Relaxed structures: Li2Si

In Li2Si, every Li atom was replaced by Cu, Zn or Ag. Each began in the structure of Li2Si, and the atoms and the lattice relaxed within its symmetry.

Li2Si (R-3m), relaxed in AM05 (VASP):
{"group": "R-3m", "cell": {"a": 4.308, "c": 18.397}, "sites": [["Li", "6c", 0, 0, 0.1453], ["Li", "6c", 0, 0, 0.2947], ["Si", "6c", 0, 0, 0.4382]]}

Li2Si (R-3m), relaxed in r2SCAN+rVV10 (our DFT code):
{"group": "R-3m", "cell": {"a": 4.335, "c": 18.45}, "sites": [["Li", "6c", 0, 0, 0.1448], ["Li", "6c", 0, 0, 0.295], ["Si", "6c", 0, 0, 0.4386]]}

Li2Si (R-3m), relaxed in HISS (our DFT code):
{"group": "R-3m", "cell": {"a": 4.34, "c": 18.414}, "sites": [["Li", "6c", 0, 0, 0.1457], ["Li", "6c", 0, 0, 0.2958], ["Si", "6c", 0, 0, 0.4391]]}

Li2Si (R-3m), relaxed in HSE06 (our DFT code):
{"group": "R-3m", "cell": {"a": 4.327, "c": 18.384}, "sites": [["Li", "6c", 0, 0, 0.1453], ["Li", "6c", 0, 0, 0.2954], ["Si", "6c", 0, 0, 0.4386]]}

Li2Si (R-3m), relaxed in optB88-vdW (SIESTA):
{"group": "R-3m", "cell": {"a": 4.384, "c": 18.529}, "sites": [["Li", "6c", 0, 0, 0.1418], ["Li", "6c", 0, 0, 0.2934], ["Si", "6c", 0, 0, 0.4376]]}

Cu2Si (R-3m), relaxed in PBEsol (our DFT code):
{"group": "R-3m", "cell": {"a": 3.938, "c": 17.088}, "sites": [["Cu", "6c", 0, 0, 0.135], ["Cu", "6c", 0, 0, 0.2864], ["Si", "6c", 0, 0, 0.4242]]}

Cu2Si (R-3m), relaxed in AM05 (VASP):
{"group": "R-3m", "cell": {"a": 3.94, "c": 17.056}, "sites": [["Cu", "6c", 0, 0, 0.1355], ["Cu", "6c", 0, 0, 0.287], ["Si", "6c", 0, 0, 0.4251]]}

Cu2Si (R-3m), relaxed in r2SCAN+rVV10 (our DFT code):
{"group": "R-3m", "cell": {"a": 3.938, "c": 17.071}, "sites": [["Cu", "6c", 0, 0, 0.1357], ["Cu", "6c", 0, 0, 0.2871], ["Si", "6c", 0, 0, 0.425]]}

Cu2Si (R-3m), relaxed in HISS (our DFT code):
{"group": "R-3m", "cell": {"a": 3.994, "c": 17.136}, "sites": [["Cu", "6c", 0, 0, 0.1361], ["Cu", "6c", 0, 0, 0.2889], ["Si", "6c", 0, 0, 0.4286]]}

Cu2Si (R-3m), relaxed in HSE06 (our DFT code):
{"group": "R-3m", "cell": {"a": 4.003, "c": 17.205}, "sites": [["Cu", "6c", 0, 0, 0.1354], ["Cu", "6c", 0, 0, 0.2883], ["Si", "6c", 0, 0, 0.4279]]}

Cu2Si (R-3m), relaxed in optB88-vdW (SIESTA):
{"group": "R-3m", "cell": {"a": 4.018, "c": 17.306}, "sites": [["Cu", "6c", 0, 0, 0.1346], ["Cu", "6c", 0, 0, 0.2854], ["Si", "6c", 0, 0, 0.4244]]}

Zn2Si (R-3m), relaxed in PBEsol (our DFT code):
{"group": "R-3m", "cell": {"a": 4.499, "c": 16.213}, "sites": [["Si", "6c", 0, 0, 0.4261], ["Zn", "6c", 0, 0, 0.0929], ["Zn", "6c", 0, 0, 0.2661]]}

Zn2Si (R-3m), relaxed in AM05 (VASP):
{"group": "R-3m", "cell": {"a": 4.493, "c": 16.234}, "sites": [["Si", "6c", 0, 0, 0.4263], ["Zn", "6c", 0, 0, 0.0947], ["Zn", "6c", 0, 0, 0.2674]]}

Zn2Si (R-3m), relaxed in r2SCAN+rVV10 (our DFT code):
{"group": "R-3m", "cell": {"a": 4.495, "c": 16.412}, "sites": [["Si", "6c", 0, 0, 0.4269], ["Zn", "6c", 0, 0, 0.0931], ["Zn", "6c", 0, 0, 0.2671]]}

Zn2Si (R-3m), relaxed in HISS (our DFT code):
{"group": "R-3m", "cell": {"a": 4.516, "c": 16.76}, "sites": [["Si", "6c", 0, 0, 0.4285], ["Zn", "6c", 0, 0, 0.097], ["Zn", "6c", 0, 0, 0.2702]]}

Zn2Si (R-3m), relaxed in HSE06 (our DFT code):
{"group": "R-3m", "cell": {"a": 4.543, "c": 16.772}, "sites": [["Si", "6c", 0, 0, 0.4282], ["Zn", "6c", 0, 0, 0.0972], ["Zn", "6c", 0, 0, 0.2702]]}

Zn2Si (R-3m), relaxed in optB88-vdW (SIESTA):
{"group": "R-3m", "cell": {"a": 4.572, "c": 16.513}, "sites": [["Si", "6c", 0, 0, 0.4256], ["Zn", "6c", 0, 0, 0.0924], ["Zn", "6c", 0, 0, 0.2635]]}

Ag2Si (R-3m), unstable to distortion according to a learned potential, relaxed in PBEsol (our DFT code):
{"group": "R-3m", "cell": {"a": 4.403, "c": 17.977}, "sites": [["Ag", "6c", 0, 0, 0.1245], ["Ag", "6c", 0, 0, 0.2883], ["Si", "6c", 0, 0, 0.4319]]}

Ag2Si (R-3m), unstable to distortion according to a learned potential, relaxed in AM05 (VASP):
{"group": "R-3m", "cell": {"a": 4.394, "c": 17.976}, "sites": [["Ag", "6c", 0, 0, 0.1252], ["Ag", "6c", 0, 0, 0.2885], ["Si", "6c", 0, 0, 0.432]]}

Ag2Si (R-3m), unstable to distortion according to a learned potential, relaxed in r2SCAN+rVV10 (our DFT code):
{"group": "R-3m", "cell": {"a": 4.442, "c": 17.999}, "sites": [["Ag", "6c", 0, 0, 0.1214], ["Ag", "6c", 0, 0, 0.2884], ["Si", "6c", 0, 0, 0.4333]]}

Ag2Si (R-3m), unstable to distortion according to a learned potential, relaxed in HISS (our DFT code):
{"group": "R-3m", "cell": {"a": 4.482, "c": 18.145}, "sites": [["Ag", "6c", 0, 0, 0.122], ["Ag", "6c", 0, 0, 0.2894], ["Si", "6c", 0, 0, 0.435]]}

Ag2Si (R-3m), unstable to distortion according to a learned potential, relaxed in HSE06 (our DFT code):
{"group": "R-3m", "cell": {"a": 4.482, "c": 18.21}, "sites": [["Ag", "6c", 0, 0, 0.1214], ["Ag", "6c", 0, 0, 0.2889], ["Si", "6c", 0, 0, 0.4344]]}

Ag2Si (R-3m), unstable to distortion according to a learned potential, relaxed in optB88-vdW (SIESTA):
{"group": "R-3m", "cell": {"a": 4.511, "c": 18.221}, "sites": [["Ag", "6c", 0, 0, 0.1226], ["Ag", "6c", 0, 0, 0.2873], ["Si", "6c", 0, 0, 0.4329]]}

Ag2Si (R-3m), held on the lattice of Li2Si, relaxed in r2SCAN (our DFT code):
{"group": "R-3m", "cell": {"a": 4.345, "c": 18.488}, "sites": [["Ag", "6c", 0, 0, 0.1248], ["Ag", "6c", 0, 0, 0.29], ["Si", "6c", 0, 0, 0.4334]]}

Ag2Si (R-3m), held on the lattice of Li2Si, relaxed in PBEsol (our DFT code):
{"group": "R-3m", "cell": {"a": 4.304, "c": 18.359}, "sites": [["Ag", "6c", 0, 0, 0.1271], ["Ag", "6c", 0, 0, 0.2896], ["Si", "6c", 0, 0, 0.4314]]}

Ag2Si (R-3m), held on the lattice of Li2Si, relaxed in AM05 (VASP):
{"group": "R-3m", "cell": {"a": 4.308, "c": 18.397}, "sites": [["Ag", "6c", 0, 0, 0.1275], ["Ag", "6c", 0, 0, 0.2896], ["Si", "6c", 0, 0, 0.4316]]}

Ag2Si (R-3m), held on the lattice of Li2Si, relaxed in r2SCAN+rVV10 (our DFT code):
{"group": "R-3m", "cell": {"a": 4.335, "c": 18.449}, "sites": [["Ag", "6c", 0, 0, 0.1251], ["Ag", "6c", 0, 0, 0.29], ["Si", "6c", 0, 0, 0.4331]]}

Ag2Si (R-3m), held on the lattice of Li2Si, relaxed in HISS (our DFT code):
{"group": "R-3m", "cell": {"a": 4.34, "c": 18.416}, "sites": [["Ag", "6c", 0, 0, 0.1251], ["Ag", "6c", 0, 0, 0.2903], ["Si", "6c", 0, 0, 0.4345]]}

Ag2Si (R-3m), held on the lattice of Li2Si, relaxed in HSE06 (our DFT code):
{"group": "R-3m", "cell": {"a": 4.327, "c": 18.385}, "sites": [["Ag", "6c", 0, 0, 0.1249], ["Ag", "6c", 0, 0, 0.2902], ["Si", "6c", 0, 0, 0.4338]]}

Ag2Si (R-3m), held on the lattice of Li2Si, relaxed in optB88-vdW (SIESTA):
{"group": "R-3m", "cell": {"a": 4.384, "c": 18.529}, "sites": [["Ag", "6c", 0, 0, 0.1258], ["Ag", "6c", 0, 0, 0.2891], ["Si", "6c", 0, 0, 0.4325]]}
